Relaxed structures: In2AlGaB2N6

Hydrostatic pressure was applied to In2AlGaB2N6. The atoms and the lattice relaxed at each pressure.

In2AlGaB2N6 (P1), relaxed in LDA (VASP):
12
Lattice="-3.0388 -1.6077 -3.9218 -5.1615 1.8556 0.222 1.8432 2.9908 -3.9272" pbc="T T T"
N -5.216 3.328 -6.217
In -5.93 1.707 -5.057
In -0.883 3.073 -5.143
N -2.877 -0.05 -4.997
N -2.996 3.251 -4.889
Ga -3.205 1.575 -3.86
Al -3.339 4.796 -3.751
N 0.126 2.625 -3.379
N -4.957 1.282 -3.283
N -2.024 1.708 -2.371
B -0.548 1.913 -2.366
B -5.582 0.561 -2.25

In2AlGaB2N6 (P1), at 1.5 GPa, relaxed in r2SCAN (our DFT code):
12
Lattice="-3.0284 -1.6035 -3.9386 -5.2054 1.9054 0.2481 1.8488 2.9916 -3.9567" pbc="T T T"
N -5.25 3.392 -6.232
In -0.891 3.096 -5.167
In -5.956 1.754 -5.068
N -2.874 -0.041 -5.016
N -3.019 3.296 -4.898
Ga -3.218 1.594 -3.873
Al -3.377 4.841 -3.754
N 0.134 2.616 -3.402
N -4.975 1.295 -3.292
N -2.037 1.743 -2.375
B -0.554 1.935 -2.374
B -5.613 0.612 -2.239

In2AlGaB2N6 (P1), at 1.5 GPa, relaxed in PBEsol (our DFT code):
12
Lattice="-3.0515 -1.6123 -3.9365 -5.1874 1.8686 0.223 1.8505 3.0065 -3.9445" pbc="T T T"
N -5.242 3.351 -6.245
In -0.888 3.092 -5.163
In -5.96 1.722 -5.078
N -2.892 -0.051 -5.018
N -3.012 3.272 -4.91
Ga -3.222 1.585 -3.877
Al -3.358 4.822 -3.768
N 0.128 2.643 -3.39
N -4.983 1.298 -3.295
N -2.032 1.719 -2.381
B -0.55 1.923 -2.377
B -5.609 0.568 -2.259

In2AlGaB2N6 (P1), at 3 GPa, relaxed in r2SCAN (our DFT code):
12
Lattice="-3.0257 -1.5919 -3.9246 -5.1938 1.8931 0.2414 1.8459 2.9886 -3.9493" pbc="T T T"
N -5.239 3.384 -6.223
In -0.889 3.094 -5.156
In -5.947 1.754 -5.057
N -2.871 -0.037 -5.002
N -3.013 3.286 -4.892
Ga -3.213 1.592 -3.866
Al -3.369 4.826 -3.754
N 0.134 2.618 -3.393
N -4.967 1.299 -3.283
N -2.032 1.737 -2.373
B -0.552 1.928 -2.372
B -5.602 0.607 -2.237

In2AlGaB2N6 (P1), at 3 GPa, relaxed in PBEsol (our DFT code):
12
Lattice="-3.0508 -1.6015 -3.9222 -5.1741 1.8532 0.2136 1.8474 3.005 -3.9356" pbc="T T T"
N -5.231 3.339 -6.237
In -0.886 3.091 -5.151
In -5.95 1.719 -5.068
N -2.891 -0.048 -5.004
N -3.006 3.261 -4.904
Ga -3.217 1.582 -3.871
Al -3.348 4.806 -3.768
N 0.127 2.649 -3.379
N -4.976 1.304 -3.285
N -2.026 1.711 -2.381
B -0.548 1.915 -2.375
B -5.597 0.559 -2.259

In2AlGaB2N6 (P1), at 4.5 GPa, relaxed in r2SCAN (our DFT code):
12
Lattice="-3.0235 -1.5813 -3.9114 -5.1823 1.8806 0.2344 1.8431 2.9861 -3.9419" pbc="T T T"
N -5.228 3.375 -6.215
In -0.888 3.093 -5.145
N -2.869 -0.034 -4.989
In -5.938 1.753 -5.046
N -3.007 3.276 -4.886
Ga -3.208 1.591 -3.86
Al -3.36 4.811 -3.753
N 0.134 2.621 -3.385
N -4.959 1.304 -3.275
N -2.027 1.73 -2.372
B -0.55 1.922 -2.37
B -5.591 0.6 -2.235

In2AlGaB2N6 (P1), at 4.5 GPa, relaxed in PBEsol (our DFT code):
12
Lattice="-3.05 -1.5902 -3.9076 -5.1614 1.8386 0.2042 1.8439 3.0035 -3.9264" pbc="T T T"
N -5.22 3.329 -6.23
In -5.941 1.718 -5.057
In -0.885 3.09 -5.138
N -2.89 -0.044 -4.99
N -3 3.25 -4.898
Ga -3.214 1.58 -3.864
Al -3.34 4.79 -3.769
N 0.126 2.655 -3.368
N -4.969 1.311 -3.275
N -2.021 1.703 -2.38
B -0.545 1.906 -2.374
B -5.586 0.55 -2.26

In2AlGaB2N6 (P1), at 4.5 GPa, relaxed in LDA (VASP):
12
Lattice="-3.0382 -1.5785 -3.8818 -5.1231 1.8107 0.1943 1.8341 2.9873 -3.9008" pbc="T T T"
N -5.184 3.292 -6.198
In -0.878 3.068 -5.108
N -2.876 -0.043 -4.958
In -5.903 1.697 -5.029
N -2.978 3.217 -4.873
Ga -3.194 1.568 -3.842
Al -3.312 4.749 -3.753
N -4.937 1.299 -3.257
N 0.123 2.643 -3.347
N -2.007 1.682 -2.37
B -0.54 1.889 -2.362
B -5.549 0.531 -2.253
